Relaxed structures: Sc2GaN3

Biaxial strain was applied to Sc2GaN3 in the (0001) plane. Positive strain is tensile. Indices refer to the conventional cell of the ordered crystal (P-3m1). On the cubic axes of the simpler crystal in which Sc and Ga aren't told apart, (0001) is of the type {111}. The atoms and the rest of the lattice relaxed, so that the only stress is the imposed one.

Sc2GaN3 (P-3m1), relaxed in r2SCAN (VASP):
{"group": "P-3m1", "cell": {"a": 3.143, "c": 7.557}, "sites": [["Ga", "1a", 0, 0, 0], ["N", "1b", 0, 0, 0.5], ["N", "2d", "1/3", "2/3", 0.8437], ["Sc", "2d", "1/3", "2/3", 0.3261]]}

Sc2GaN3 (P-3m1), -1% biaxial strain in the (0001) plane, relaxed in r2SCAN (VASP):
{"group": "P-3m1", "cell": {"a": 3.112, "c": 7.59}, "sites": [["Ga", "1a", 0, 0, 0], ["N", "1b", 0, 0, 0.5], ["N", "2d", "1/3", "2/3", 0.844], ["Sc", "2d", "1/3", "2/3", 0.3262]]}

Sc2GaN3 (P-3m1), -0.5% biaxial strain in the (0001) plane, relaxed in r2SCAN (VASP):
{"group": "P-3m1", "cell": {"a": 3.127, "c": 7.573}, "sites": [["Ga", "1a", 0, 0, 0], ["N", "1b", 0, 0, 0.5], ["N", "2d", "1/3", "2/3", 0.8438], ["Sc", "2d", "1/3", "2/3", 0.3261]]}

Sc2GaN3 (P-3m1), +0.5% biaxial strain in the (0001) plane, relaxed in r2SCAN (VASP):
{"group": "P-3m1", "cell": {"a": 3.159, "c": 7.54}, "sites": [["Ga", "1a", 0, 0, 0], ["N", "1b", 0, 0, 0.5], ["N", "2d", "1/3", "2/3", 0.8436], ["Sc", "2d", "1/3", "2/3", 0.3261]]}

Sc2GaN3 (P-3m1), +1% biaxial strain in the (0001) plane, relaxed in r2SCAN (VASP):
{"group": "P-3m1", "cell": {"a": 3.174, "c": 7.523}, "sites": [["Ga", "1a", 0, 0, 0], ["N", "1b", 0, 0, 0.5], ["N", "2d", "1/3", "2/3", 0.8434], ["Sc", "2d", "1/3", "2/3", 0.326]]}

Sc2GaN3 (P-3m1), +1% biaxial strain in the (0001) plane, other dimensions held, relaxed in r2SCAN (VASP):
{"group": "P-3m1", "cell": {"a": 3.174, "c": 7.557}, "sites": [["Ga", "1a", 0, 0, 0], ["N", "1b", 0, 0, 0.5], ["N", "2d", "1/3", "2/3", 0.8434], ["Sc", "2d", "1/3", "2/3", 0.3261]]}
